Relaxed structures: Mo3Co

In Mo3Co, a fraction x of the Mo atoms was replaced by W. Every composition used one cell of 8 atoms with 6 of these sites, and the atoms and the lattice relaxed.

Mo3Co (Pm-3n), spin-polarized, relaxed in LDA (VASP) (doubtful):
{"group": "Pm-3n", "cell": {"a": 4.802}, "sites": [["Co", "2a", 0, 0, 0], ["Mo", "6c", 0, 0.5, 0.25]]}

Mo3Co (Pm-3n), spin-polarized, relaxed in MS1 (VASP):
{"group": "Pm-3n", "cell": {"a": 4.868}, "sites": [["Co", "2a", 0, 0, 0], ["Mo", "6c", 0, 0.5, 0.25]]}

Mo3Co (Pm-3n), spin-polarized, relaxed in r2SCAN+rVV10 (our DFT code):
{"group": "Pm-3n", "cell": {"a": 4.863}, "sites": [["Co", "2a", 0, 0, 0], ["Mo", "6c", 0, 0.5, 0.25]]}

Mo3Co (Pm-3n), spin-polarized, relaxed in HSE12s (our DFT code) (doubtful):
{"group": "Pm-3n", "cell": {"a": 4.913}, "sites": [["Co", "2a", 0, 0, 0], ["Mo", "6c", 0, 0.5, 0.25]]}

Mo5WCo2 (P-4m2), spin-polarized, relaxed in PBEsol (our DFT code):
{"group": "P-4m2", "cell": {"a": 4.826, "c": 4.866}, "sites": [["Co", "2g", 0, 0.5, 0.2476], ["Mo", "1d", 0, 0, 0.5], ["Mo", "4k", 0.2499, 0.5, 0.7496], ["W", "1a", 0, 0, 0]]}

Mo5WCo2 (P-4m2), spin-polarized, relaxed in HSE12s (our DFT code) (doubtful):
{"group": "P-4m2", "cell": {"a": 4.91, "c": 4.939}, "sites": [["Co", "2g", 0, 0.5, 0.2505], ["Mo", "1d", 0, 0, 0.5], ["Mo", "4k", 0.2491, 0.5, 0.7511], ["W", "1a", 0, 0, 0]]}

MoW2Co (Ama2), spin-polarized, relaxed in PBEsol (our DFT code):
{"group": "Ama2", "cell": {"a": 4.883, "b": 6.85, "c": 6.851}, "sites": [["Co", "4b", 0.25, 0.2522, 0.7501], ["Mo", "4b", 0.25, 0.3752, 0.3747], ["W", "4a", 0, 0, 0.5004], ["W", "4b", 0.25, 0.1253, 0.1248]]}

MoW2Co (Ama2), spin-polarized, relaxed in LDA (VASP) (doubtful):
{"group": "Ama2", "cell": {"a": 4.834, "b": 6.808, "c": 6.81}, "sites": [["Co", "4b", 0.25, 0.2521, 0.7501], ["Mo", "4b", 0.25, 0.3752, 0.3748], ["W", "4a", 0, 0, 0.5002], ["W", "4b", 0.25, 0.1252, 0.1249]]}

MoW2Co (Ama2), spin-polarized, relaxed in MS1 (VASP):
{"group": "Ama2", "cell": {"a": 4.902, "b": 6.881, "c": 6.881}, "sites": [["Co", "4b", 0.25, 0.2512, 0.75], ["Mo", "4b", 0.25, 0.3749, 0.375], ["W", "4a", 0, 0, 0.4998], ["W", "4b", 0.25, 0.1251, 0.1252]]}

MoW2Co (Ama2), spin-polarized, relaxed in r2SCAN+rVV10 (our DFT code):
{"group": "Ama2", "cell": {"a": 4.905, "b": 6.884, "c": 6.885}, "sites": [["Co", "4b", 0.25, 0.2508, 0.75], ["Mo", "4b", 0.25, 0.3748, 0.375], ["W", "4a", 0, 0, 0.4998], ["W", "4b", 0.25, 0.1251, 0.1252]]}

MoW2Co (Ama2), spin-polarized, relaxed in HSE06 (our DFT code):
{"group": "Ama2", "cell": {"a": 4.929, "b": 6.915, "c": 6.915}, "sites": [["Co", "4b", 0.25, 0.2503, 0.75], ["Mo", "4b", 0.25, 0.3746, 0.3747], ["W", "4a", 0, 0, 0.4996], ["W", "4b", 0.25, 0.125, 0.1257]]}

MoW2Co (Ama2), spin-polarized, relaxed in HSE12s (our DFT code) (doubtful):
{"group": "Ama2", "cell": {"a": 4.963, "b": 6.923, "c": 6.996}, "sites": [["Co", "4b", 0.25, 0.249, 0.7501], ["Mo", "4b", 0.25, 0.3796, 0.3696], ["W", "4a", 0, 0, 0.4988], ["W", "4b", 0.25, 0.1194, 0.1315]]}

MoW5Co2 (P-4m2), spin-polarized, relaxed in PBEsol (our DFT code):
{"group": "P-4m2", "cell": {"a": 4.876, "c": 4.837}, "sites": [["Co", "2g", 0, 0.5, 0.2521], ["Mo", "1b", 0.5, 0.5, 0], ["W", "1c", 0.5, 0.5, 0.5], ["W", "4j", 0, 0.2499, 0.7505]]}

MoW5Co2 (P-4m2), spin-polarized, relaxed in HSE12s (our DFT code) (doubtful):
{"group": "P-4m2", "cell": {"a": 4.954, "c": 4.918}, "sites": [["Co", "2g", 0, 0.5, 0.2492], ["Mo", "1b", 0.5, 0.5, 0], ["W", "1c", 0.5, 0.5, 0.5], ["W", "4j", 0, 0.2493, 0.7491]]}

W3Co (Pm-3n), spin-polarized, relaxed in LDA (VASP) (doubtful):
{"group": "Pm-3n", "cell": {"a": 4.827}, "sites": [["Co", "2a", 0, 0, 0], ["W", "6c", 0, 0.5, 0.25]]}

W3Co (Pm-3n), spin-polarized, relaxed in MS1 (VASP):
{"group": "Pm-3n", "cell": {"a": 4.883}, "sites": [["Co", "2a", 0, 0, 0], ["W", "6c", 0, 0.5, 0.25]]}

W3Co (Pm-3n), spin-polarized, relaxed in r2SCAN+rVV10 (our DFT code):
{"group": "Pm-3n", "cell": {"a": 4.89}, "sites": [["Co", "2a", 0, 0, 0], ["W", "6c", 0, 0.5, 0.25]]}

W3Co (Pm-3n), spin-polarized, relaxed in HSE06 (our DFT code):
{"group": "Pm-3n", "cell": {"a": 4.914}, "sites": [["Co", "2a", 0, 0, 0], ["W", "6c", 0, 0.5, 0.25]]}

W3Co (Pm-3n), spin-polarized, relaxed in HSE12s (our DFT code) (doubtful):
{"group": "Pm-3n", "cell": {"a": 4.948}, "sites": [["Co", "2a", 0, 0, 0], ["W", "6c", 0, 0.5, 0.25]]}
